Relaxed structures: TaMo2CN2

Films of TaMo2CN2 with (11-20) faces were cut to different thicknesses. Each has the bulk's composition, and bare surfaces. Indices refer to the conventional cell of the ordered crystal (P-6m2). The in-plane lattice was held at the bulk's, and all atoms relaxed.

TaMo2CN2 (P-6m2), relaxed in r2SCAN:
{"group": "P-6m2", "cell": {"a": 2.91, "c": 8.498}, "sites": [["C", "1e", "2/3", "1/3", 0], ["Mo", "2g", 0, 0, 0.1641], ["N", "2i", "2/3", "1/3", 0.3313], ["Ta", "1b", 0, 0, 0.5]]}

The (11-20) surface of TaMo2CN2 (P-6m2), 4.3 Å film, relaxed in r2SCAN:
18
Lattice="8.4981 0 0 0 5.0399 0 0 0 15.8932" pbc="T T F"
Ta 4.249 2.605 6.55
Mo 1.382 2.65 6.646
Mo 7.116 2.65 6.646
N 2.862 4.083 6.62
N 5.636 4.083 6.62
C 0 4.192 6.598
Mo 1.385 0.009 7.947
Mo 7.113 0.009 7.947
N 2.894 1.604 7.947
N 5.604 1.604 7.947
C 0 1.679 7.947
Ta 4.249 4.968 7.947
Mo 1.382 2.65 9.247
Mo 7.116 2.65 9.247
Ta 4.249 2.605 9.343
N 2.862 4.083 9.273
N 5.636 4.083 9.273
C 0 4.192 9.295

The (11-20) surface of TaMo2CN2 (P-6m2), 4.3 Å film, relaxed in PBEsol:
18
Lattice="8.4565 0 0 0 5.0111 0 0 0 15.8932" pbc="T T F"
Ta 4.228 2.587 6.561
N 2.835 4.063 6.628
N 5.622 4.063 6.628
C 0 4.151 6.615
Mo 1.383 2.629 6.651
Mo 7.074 2.629 6.651
Mo 1.392 0.011 7.947
Mo 7.064 0.011 7.947
N 2.861 1.609 7.947
N 5.595 1.609 7.947
C 0 1.669 7.947
Ta 4.228 4.958 7.947
Mo 1.383 2.629 9.242
Mo 7.074 2.629 9.242
Ta 4.228 2.587 9.332
N 2.835 4.063 9.265
N 5.622 4.063 9.265
C 0 4.151 9.278

The (11-20) surface of TaMo2CN2 (P-6m2), 5.8 Å film, relaxed in r2SCAN:
24
Lattice="8.4981 0 0 0 5.0399 0 0 0 17.3398" pbc="T T F"
Mo 1.378 2.644 6.642
Ta 4.249 2.629 6.557
Mo 7.12 2.644 6.642
C 0 4.142 6.629
N 2.84 4.09 6.62
N 5.659 4.09 6.62
Mo 1.408 0.01 7.93
Mo 7.09 0.01 7.93
N 2.862 1.648 7.905
N 5.636 1.648 7.905
C 0 1.672 7.94
Ta 4.249 5.013 7.909
Mo 1.408 2.53 9.41
Ta 4.249 2.493 9.431
Mo 7.09 2.53 9.41
C 0 4.192 9.4
N 2.862 4.168 9.434
N 5.636 4.168 9.434
Mo 1.378 0.124 10.698
Mo 7.12 0.124 10.698
C 0 1.622 10.711
N 2.84 1.57 10.72
N 5.659 1.57 10.72
Ta 4.249 0.109 10.783

The (11-20) surface of TaMo2CN2 (P-6m2), 5.8 Å film, relaxed in PBEsol:
24
Lattice="8.4565 0 0 0 5.0111 0 0 0 17.3398" pbc="T T F"
Ta 4.228 2.602 6.564
C 0 4.114 6.634
N 2.817 4.062 6.63
N 5.639 4.062 6.63
Mo 1.378 2.622 6.656
Mo 7.079 2.622 6.656
Mo 1.404 0.012 7.929
Mo 7.053 0.012 7.929
N 2.838 1.649 7.922
N 5.619 1.649 7.922
Ta 4.228 4.992 7.906
C 0 1.668 7.96
Mo 1.404 2.518 9.411
Ta 4.228 2.486 9.434
Mo 7.053 2.518 9.411
C 0 4.174 9.379
N 2.838 4.155 9.417
N 5.619 4.155 9.417
Mo 1.378 0.117 10.684
Mo 7.079 0.117 10.684
C 0 1.609 10.705
N 2.817 1.556 10.709
N 5.639 1.556 10.709
Ta 4.228 0.096 10.776

The (11-20) surface of TaMo2CN2 (P-6m2), 7.2 Å film, relaxed in r2SCAN:
30
Lattice="8.4981 0 0 0 5.0399 0 0 0 18.7864" pbc="T T F"
Ta 4.249 2.628 6.542
Mo 1.379 2.627 6.614
Mo 7.119 2.627 6.614
C 0 4.122 6.623
N 2.832 4.081 6.619
N 5.666 4.081 6.619
Mo 1.392 0.018 7.931
Mo 7.106 0.018 7.931
N 2.844 1.654 7.925
N 5.654 1.654 7.925
Ta 4.249 5.027 7.894
C 0 1.69 7.955
Mo 1.409 2.518 9.393
Ta 4.249 2.512 9.393
Mo 7.09 2.518 9.393
C 0 4.21 9.393
N 2.835 4.212 9.393
N 5.663 4.212 9.393
C 0 1.69 10.831
Mo 1.392 0.018 10.855
Mo 7.106 0.018 10.855
N 2.844 1.654 10.862
N 5.654 1.654 10.862
Ta 4.249 5.027 10.892
Mo 1.379 2.627 12.173
Ta 4.249 2.628 12.245
Mo 7.119 2.627 12.173
C 0 4.122 12.163
N 2.832 4.081 12.167
N 5.666 4.081 12.167

The (11-20) surface of TaMo2CN2 (P-6m2), 7.2 Å film, relaxed in PBEsol:
30
Lattice="8.4565 0 0 0 5.0111 0 0 0 18.7864" pbc="T T F"
Mo 1.381 2.607 6.632
Ta 4.228 2.6 6.551
Mo 7.075 2.607 6.632
C 0 4.095 6.641
N 2.81 4.054 6.637
N 5.647 4.054 6.637
Mo 1.39 0.018 7.938
Mo 7.067 0.018 7.938
N 2.822 1.653 7.941
N 5.635 1.653 7.941
Ta 4.228 5.002 7.898
C 0 1.68 7.969
Mo 1.405 2.506 9.393
Ta 4.228 2.505 9.393
Mo 7.051 2.506 9.393
C 0 4.19 9.393
N 2.815 4.194 9.393
N 5.642 4.194 9.393
Mo 1.39 0.018 10.848
Mo 7.067 0.018 10.848
C 0 1.68 10.817
N 2.822 1.653 10.845
N 5.635 1.653 10.845
Ta 4.228 5.002 10.888
C 0 4.095 12.145
N 2.81 4.054 12.15
N 5.647 4.054 12.15
Mo 1.381 2.607 12.154
Ta 4.228 2.6 12.236
Mo 7.075 2.607 12.154

The (11-20) surface of TaMo2CN2 (P-6m2), 8.7 Å film, relaxed in r2SCAN:
36
Lattice="8.4981 0 0 0 5.0399 0 0 0 20.2329" pbc="T T F"
Ta 4.249 2.621 6.534
Mo 1.386 2.627 6.622
Mo 7.112 2.627 6.622
C 0 4.122 6.604
N 2.831 4.08 6.609
N 5.667 4.08 6.609
Mo 1.39 0.02 7.912
Mo 7.108 0.02 7.912
N 2.841 1.658 7.935
N 5.657 1.658 7.935
Ta 4.249 5.025 7.878
C 0 1.685 7.96
Mo 1.405 2.522 9.41
Ta 4.249 2.515 9.39
Mo 7.093 2.522 9.41
C 0 4.211 9.385
N 2.826 4.203 9.393
N 5.672 4.203 9.393
Mo 1.405 0.002 10.823
Mo 7.093 0.002 10.823
C 0 1.691 10.848
N 2.826 1.683 10.84
N 5.672 1.683 10.84
Ta 4.249 5.035 10.842
Mo 1.39 2.54 12.321
Mo 7.108 2.54 12.321
C 0 4.205 12.273
N 2.841 4.178 12.298
N 5.657 4.178 12.298
Ta 4.249 2.506 12.355
Mo 1.386 0.107 13.611
Mo 7.112 0.107 13.611
C 0 1.602 13.629
N 2.831 1.56 13.624
N 5.667 1.56 13.624
Ta 4.249 0.101 13.699

The (11-20) surface of TaMo2CN2 (P-6m2), 8.7 Å film, relaxed in PBEsol:
36
Lattice="8.4565 0 0 0 5.0111 0 0 0 20.2329" pbc="T T F"
Ta 4.228 2.597 6.548
Mo 1.382 2.605 6.646
Mo 7.074 2.605 6.646
C 0 4.096 6.627
N 2.808 4.052 6.631
N 5.648 4.052 6.631
Mo 1.388 0.018 7.924
Mo 7.068 0.018 7.924
Ta 4.228 4.999 7.886
C 0 1.673 7.981
N 2.82 1.654 7.952
N 5.636 1.654 7.952
Mo 1.4 2.511 9.415
Ta 4.228 2.506 9.395
Mo 7.056 2.511 9.415
C 0 4.19 9.387
N 2.808 4.185 9.395
N 5.649 4.185 9.395
Mo 1.4 0.005 10.818
Ta 4.228 0.001 10.838
Mo 7.056 0.005 10.818
C 0 1.684 10.846
N 2.808 1.679 10.838
N 5.649 1.679 10.838
Mo 1.388 2.524 12.309
Ta 4.228 2.494 12.347
Mo 7.068 2.524 12.309
C 0 4.179 12.252
N 2.82 4.16 12.281
N 5.636 4.16 12.281
Mo 1.382 0.1 13.587
Mo 7.074 0.1 13.587
N 2.808 1.546 13.602
N 5.648 1.546 13.602
C 0 1.59 13.605
Ta 4.228 0.091 13.685
